Ni8LiCu3 (P-3m1)

This crystal was built from Ni2Cu (P-3m1) by replacing 25% of the Cu by Li in an ordered pattern.

Method
The geometry is from r2SCAN (our DFT code, 500 eV cutoff) under symmetry constraints. Values from the hybrid HSE06 (our DFT code) and PBEsol (our DFT code) follow a separate relaxation.

Computing times, on virtual CPUs of a shared AMD EPYC server
Method | k-points | One run
r2SCAN (our DFT code) | 7×7×5 | 2.1 min on 1 CPU
PBEsol (our DFT code) | 7×7×5 | 72 s on 1 CPU
mBEEF (VASP) | 7×7×5 | not given
r2SCAN+rVV10 (our DFT code) | 7×7×5 | 67 s on 1 CPU
HSE06 (our DFT code) | 7×7×5 | 94 s on 16 CPUs
PBEsol+DMFT (w2dynamics) | 8×8×6 | not given
One run is the wall time to compute the 12-atom cell from scratch, at fixed geometry with those k-points, plus any analysis of its bands, orbitals and charges, which differs between methods. DMFT's k-points and times are for primitive cells, which can have fewer atoms, and one run covers its bands and all the iterations of its loop.

r2SCAN tends to overstate a metal's moments. HSE06 tends to make a metal's bands too wide and its moments too large, so a GGA is often nearer to measurement. Bulk Ni8LiCu3 was computed with parallel spins. At its relaxed geometry under PBEsol, one antiparallel start ends within 15 meV per magnetic atom, so the true order is left open. That test may not hold for r2SCAN, which finds much larger moments.

Structure
The crystal is trigonal (P-3m1). Its primitive cell in POSCAR format:
Ni8LiCu3
1.0
4.9404 0 0
-2.4702 4.2785 0
0 0 6.1096
Ni Li Cu
8 1 3
Direct
0.1675 0.335 0.3399
0.1675 0.8325 0.3399
0.6667 0.3333 0.3298
0.665 0.8325 0.3399
0.335 0.1675 0.6601
0.3333 0.6667 0.6702
0.8325 0.1675 0.6601
0.8325 0.665 0.6601
0 0 0
0 0.5 0
0.5 0 0
0.5 0.5 0

Stability
At 0 K, r2SCAN finds no imaginary vibration at the zone centre. In r2SCAN it is unstable against its elements.

Properties
Property | Method and value
Formation energy (eV/atom) | r2SCAN gives 0.029, HSE06 gives −0.032, PBEsol gives 0.011
Spin moment per atom (μB) | r2SCAN gives 0.42, HSE06 gives 0.47, PBEsol gives 0.27
Volume per atom (Å³) | r2SCAN gives 10.76, HSE06 gives 11.39, PBEsol gives 10.59
Bulk modulus (GPa) | PBEsol gives 186

It has no band gap in r2SCAN, and the states at the Fermi level are mainly Ni d. It has none in HSE06 either. Dynamical mean-field theory (PBEsol+DMFT in w2dynamics; U = 8.5 eV and J = 0.93 eV on Ni d) describes the paramagnet at 600 K. Such results depend on U and J. The paramagnet is a Fermi liquid. It has a mass enhancement of 2.2 and no large unscreened d moment.